Crystal record: ThPt2 (Fd-3m)

ThPt2 was modelled from ThIr2 (Fd-3m) by replacing Ir by Pt.

Structure relaxed by r2SCAN in our DFT code. Relaxed separately: PBEsol (our DFT code), the machine-learned potential MACE-MPA-0 and LDA (VASP).

Computing times, on virtual CPUs of a shared Intel Xeon (Granite Rapids) server
Method | k-points | One run
r2SCAN (our DFT code) | 9×9×9 | 67 s on 1 CPU
r2SCAN (VASP) | 9×9×9 | not given
PBEsol (our DFT code) | 9×9×9 | 30 s on 1 CPU
LDA (VASP) | 9×9×9 | not given
r2SCAN+rVV10 (our DFT code) | 9×9×9 | 34 s on 1 CPU
MACE-MPA-0 | n/a | under 1 s on 1 CPU
One run is the wall time to compute the 6-atom cell from scratch, at fixed geometry with those k-points, plus any analysis of its bands, orbitals and charges, which differs between methods.

The density of states is a broadened average over interpolated bands, and can be 20% or more from the value at the Fermi level itself.

The crystal is cubic (Fd-3m). Its primitive cell in fractional coordinates:
a, b, c = 5.516, 5.516, 5.516 Å; α, β, γ = 60°, 60°, 60°
Pt 0.625 0.625 0.125
Pt 0.625 0.125 0.625
Pt 0.625 0.625 0.625
Pt 0.125 0.625 0.625
Th 0 0 0
Th 0.25 0.25 0.25

Property | r2SCAN | PBEsol | MACE-MPA-0 | LDA
Formation energy (eV/atom) | −1.060 | −1.014 | −1.004 | −1.022
Volume per atom (Å³) | 19.78 | 19.28 | 19.99 | 19.04
Bulk modulus (GPa) | 185 | 194 | 173 | n/a
Density of states at E_F (states/eV per atom) | 0.77 | 0.81 | n/a | 0.84
Shear modulus (GPa) | 72 | 77 | 40 | n/a
Debye temperature from elasticity (K) | 251 | 258 | 189 | n/a
Highest phonon at Γ (cm⁻¹) | n/a | 221 | 205 | n/a

It has no band gap in r2SCAN.

At 0 K, PBEsol finds no imaginary vibration at the zone centre, though MACE-MPA-0 finds a vibration that is very soft or unstable.